TaCrW2C3 (R3m)

This crystal was modelled from TaNbW2C3 (R3m; itself made from Ta4C3 by substitution) by replacing Nb by Cr.

The geometry is from r2SCAN (VASP, 520 eV cutoff) under symmetry constraints. Values from PBEsol (VASP) and the machine-learned potential PET-OMat-S follow a separate relaxation.

Computing times, on virtual CPUs of a shared AMD EPYC server
Method | k-points | One run
r2SCAN (VASP) | 14×14×14 | 3.9 min on 8 CPUs
PBEsol (VASP) | 14×14×14 | 2.2 min on 6 CPUs
v2-sregTM (VASP) | 14×14×14 | 3.7 min on 6 CPUs
PET-OMat-S | n/a | under 1 s on 1 CPU
One run is the wall time to compute the 7-atom cell from scratch, at fixed geometry with those k-points, plus any analysis of its bands, orbitals and charges, which differs between methods.

The properties listed below are for a state with no moment on Cr. The formation energy's elemental references include diamond-cubic C. The density of states is a broadened average over interpolated bands, and can be 20% or more from the value at the Fermi level itself.

The crystal is trigonal (R3m). Its primitive cell in extended XYZ format, in Å:
7
Lattice="1.5208 2.6342 0 -1.5208 2.6342 0 0 -1.7561 9.5699" pbc="T T T"
C 0 1.756 4.417
C 0 0 0.275
C 0 3.512 7.044
Cr 0 3.512 3.618
Ta 0 1.756 8.492
W 0 1.756 1.44
W 0 0 5.768

Method | Formation energy (eV/atom) | Volume per atom (Å³) | Bulk modulus (GPa) | Density of states at E_F (states/eV per atom)
r2SCAN | −0.077 | 10.95 | n/a | 0.52
PBEsol | −0.150 | 10.78 | n/a | 0.55
PET-OMat-S | −0.122 | 11.10 | 296 | n/a

It has no band gap in r2SCAN, and the states at the Fermi level are mainly Cr d and W d.

At 0 K, PET-OMat-S finds no imaginary vibration in a supercell of 28 atoms.